Relaxed structures: Nb2CS2

Sheets with different numbers of (0001) layers were taken from layered Nb2CS2, stacked as in the bulk. Each sheet stands free in vacuum, and its atoms and in-plane lattice relaxed.

A sheet of Nb2CS2 (R-3m), 1 layer, relaxed in r2SCAN+D3(BJ) (VASP):
5
Lattice="3.2734 0 0 -1.6367 2.8349 0 0 0 18.6538" pbc="T T F"
S 1.637 0.945 6.516
Nb 0 1.89 8.138
C 0 0 9.327
Nb 1.637 0.945 10.516
S 0 1.89 12.138

A sheet of Nb2CS2 (R-3m), 1 layer, relaxed in rev-vdW-DF2 (VASP):
5
Lattice="3.2636 0 0 -1.6318 2.8264 0 0 0 18.6538" pbc="T T F"
S 1.632 0.942 6.494
Nb 0 1.884 8.137
C 0 0 9.327
Nb 1.632 0.942 10.517
S 0 1.884 12.16

A sheet of Nb2CS2 (R-3m), 2 layers, relaxed in r2SCAN+D3(BJ) (VASP):
10
Lattice="3.2749 0 0 -1.6374 2.8361 0 0 0 27.1732" pbc="T T F"
S 1.637 0.945 6.507
Nb 0 1.891 8.127
C 0 0 9.314
Nb 1.637 0.945 10.506
S 0 1.891 12.119
S 0 0 15.054
Nb 1.637 0.945 16.667
C 0 1.891 17.859
Nb 0 0 19.046
S 1.637 0.945 20.667

A sheet of Nb2CS2 (R-3m), 2 layers, relaxed in rev-vdW-DF2 (VASP):
10
Lattice="3.2673 0 0 -1.6336 2.8296 0 0 0 27.1732" pbc="T T F"
S 1.634 0.943 6.471
Nb 0 1.886 8.111
C 0 0 9.298
Nb 1.634 0.943 10.491
S 0 1.886 12.127
S 0 0 15.046
Nb 1.634 0.943 16.682
C 0 1.886 17.875
Nb 0 0 19.062
S 1.634 0.943 20.702

A sheet of Nb2CS2 (R-3m), 3 layers, relaxed in r2SCAN+D3(BJ) (VASP):
15
Lattice="3.2754 0 0 -1.6377 2.8366 0 0 0 35.6926" pbc="T T F"
S 1.638 0.946 6.504
Nb 0 1.891 8.124
C 0 0 9.311
Nb 1.638 0.946 10.503
S 0 1.891 12.116
S 0 0 15.044
Nb 1.638 0.946 16.655
C 0 1.891 17.846
Nb 0 0 19.037
S 1.638 0.946 20.649
S 0 1.891 23.577
Nb 0 0 25.189
C 1.638 0.946 26.382
Nb 0 1.891 27.569
S 0 0 29.188

A sheet of Nb2CS2 (R-3m), 3 layers, relaxed in rev-vdW-DF2 (VASP):
15
Lattice="3.2687 0 0 -1.6344 2.8308 0 0 0 35.6926" pbc="T T F"
S 1.634 0.944 6.469
Nb 0 1.887 8.108
C 0 0 9.296
Nb 1.634 0.944 10.488
S 0 1.887 12.123
S 0 0 15.021
Nb 1.634 0.944 16.655
C 0 1.887 17.846
Nb 0 0 19.038
S 1.634 0.944 20.672
S 0 1.887 23.569
Nb 0 0 25.204
C 1.634 0.944 26.397
Nb 0 1.887 27.584
S 0 0 29.224
